Relaxed structures: Al3As2Sb

The amount of Se in Al3As2Sb was varied, by putting it in place of one Sb atom (site 1 of 2) in cells of 36 and 24 atoms. In each cell the atoms and the lattice relaxed.

Se substituting for Sb (site 1 of 2) in Al3As2Sb (P3m1), 16.7% Se, relaxed in PBE (VASP):
{"group": "P31m", "cell": {"a": 7.176, "c": 20.556}, "sites": [["Al", "1a", 0, 0, 0.3345], ["Al", "1a", 0, 0, 0.6782], ["Al", "1a", 0, 0, 0.9962], ["Al", "2b", "1/3", "2/3", 0.3381], ["Al", "2b", "1/3", "2/3", 0.6782], ["Al", "2b", "1/3", "2/3", 0.9952], ["Al", "3c", 0, 0.6647, 0.1549], ["Al", "3c", 0, 0.6679, 0.8362], ["Al", "3c", 0, 0.6778, 0.4958], ["As", "1a", 0, 0, 0.8745], ["As", "2b", "1/3", "2/3", 0.8734], ["As", "3c", 0, 0.6658, 0.0338], ["As", "3c", 0, 0.6672, 0.7139], ["As", "3c", 0, 0.6706, 0.3757], ["Sb", "1a", 0, 0, 0.2045], ["Sb", "2b", "1/3", "2/3", 0.2073], ["Sb", "2b", "1/3", "2/3", 0.5472], ["Se", "1a", 0, 0, 0.5464]]}

Se substituting for Sb (site 1 of 2) in Al3As2Sb (P3m1), 25% Se, relaxed in PBE (VASP):
24
Lattice="4.1716 0 0 -2.0858 -3.6127 0 0 0 -40.3093" pbc="T T T"
As 2.086 -1.204 -37.889
Al 0 -2.408 -37.107
As 0 -2.408 -34.611
Al 2.086 -1.204 -33.841
Sb 2.086 -1.204 -31.148
Al 0 -2.408 -30.117
As 0 -2.408 -27.623
Al 2.086 -1.204 -26.857
Sb 2.086 -1.204 -24.162
Al 0 -2.408 -23.132
As 0 -2.408 -20.636
Al 2.086 -1.204 -19.873
As 2.086 -1.204 -17.368
Al 0 -2.408 -16.622
As 0 -2.408 -14.107
Al 2.086 -1.204 -13.49
Se 2.086 -1.204 -10.989
Al 0 -2.408 -10.294
As 0 -2.408 -7.823
Al 2.086 -1.204 -7.065
Sb 2.086 -1.204 -4.377
Al 0 -2.408 -3.341
As 0 -2.408 -0.853
Al 2.086 -1.204 -0.076
